Relaxed structures: PtTe2

Sheets with different numbers of (0001) layers were taken from layered PtTe2, stacked as in the bulk. Each sheet stands free in vacuum, and its atoms and in-plane lattice relaxed.

PtTe2 (P63mc), relaxed in rVV10:
{"group": "P6_3mc", "cell": {"a": 4.084, "c": 11.473}, "sites": [["Pt", "2b", "1/3", "2/3", 0], ["Te", "2a", 0, 0, 0.1237], ["Te", "2b", "1/3", "2/3", 0.3772]]}

A sheet of PtTe2 (P63mc), 1 layer, relaxed in r2SCAN+D3(BJ):
3
Lattice="3.9628 0 0 -1.9814 3.4319 0 0 0 15.8279" pbc="T T F"
Te 0 2.288 6.507
Pt 1.981 1.144 7.912
Te 0 0 9.318

A sheet of PtTe2 (P63mc), 1 layer, relaxed in rVV10:
3
Lattice="4.0342 0 0 -2.0171 3.4937 0 0 0 15.8279" pbc="T T F"
Te 0 2.329 6.476
Pt 2.017 1.165 7.912
Te 0 0 9.348

A sheet of PtTe2 (P63mc), 2 layers, relaxed in r2SCAN+D3(BJ):
6
Lattice="3.9778 0 0 -1.9889 3.4449 0 0 0 21.5648" pbc="T T F"
Te 0 2.297 6.519
Pt 1.989 1.148 7.924
Te 0 0 9.317
Te 1.989 1.148 12.251
Pt 0 2.297 13.634
Te 0 0 15.04

A sheet of PtTe2 (P63mc), 2 layers, relaxed in rVV10:
6
Lattice="4.0566 0 0 -2.0283 3.5131 0 0 0 21.5648" pbc="T T F"
Te 0 2.342 6.473
Pt 2.028 1.171 7.909
Te 0 0 9.336
Te 2.028 1.171 12.234
Pt 0 2.342 13.648
Te 0 0 15.084

A sheet of PtTe2 (P63mc), 3 layers, relaxed in r2SCAN+D3(BJ):
9
Lattice="3.9837 0 0 -1.9918 3.45 0 0 0 27.3018" pbc="T T F"
Te 0 2.3 6.532
Pt 1.992 1.15 7.935
Te 0 0 9.325
Te 1.992 1.15 12.268
Pt 0 2.3 13.653
Te 0 0 15.048
Te 0 2.3 17.973
Pt 1.992 1.15 19.354
Te 0 0 20.756

A sheet of PtTe2 (P63mc), 3 layers, relaxed in rVV10:
9
Lattice="4.0656 0 0 -2.0328 3.5209 0 0 0 27.3018" pbc="T T F"
Te 0 2.347 6.456
Pt 2.033 1.174 7.886
Te 0 0 9.308
Te 2.033 1.174 12.235
Pt 0 2.347 13.651
Te 0 0 15.079
Te 0 2.347 17.992
Pt 2.033 1.174 19.404
Te 0 0 20.832

A sheet of PtTe2 (P63mc), 4 layers, relaxed in r2SCAN+D3(BJ):
12
Lattice="3.9862 0 0 -1.9931 3.4521 0 0 0 33.0387" pbc="T T F"
Te 0 2.301 6.551
Pt 1.993 1.151 7.953
Te 0 0 9.342
Te 1.993 1.151 12.282
Pt 0 2.301 13.667
Te 0 0 15.062
Te 0 2.301 17.985
Pt 1.993 1.151 19.37
Te 0 0 20.764
Te 1.993 1.151 23.692
Pt 0 2.301 25.072
Te 0 0 26.473

A sheet of PtTe2 (P63mc), 4 layers, relaxed in rVV10:
12
Lattice="4.0695 0 0 -2.0348 3.5243 0 0 0 33.0387" pbc="T T F"
Te 0 2.35 6.466
Pt 2.035 1.175 7.894
Te 0 0 9.314
Te 2.035 1.175 12.221
Pt 0 2.35 13.638
Te 0 0 15.066
Te 0 2.35 17.979
Pt 2.035 1.175 19.396
Te 0 0 20.822
Te 2.035 1.175 23.723
Pt 0 2.35 25.132
Te 0 0 26.559
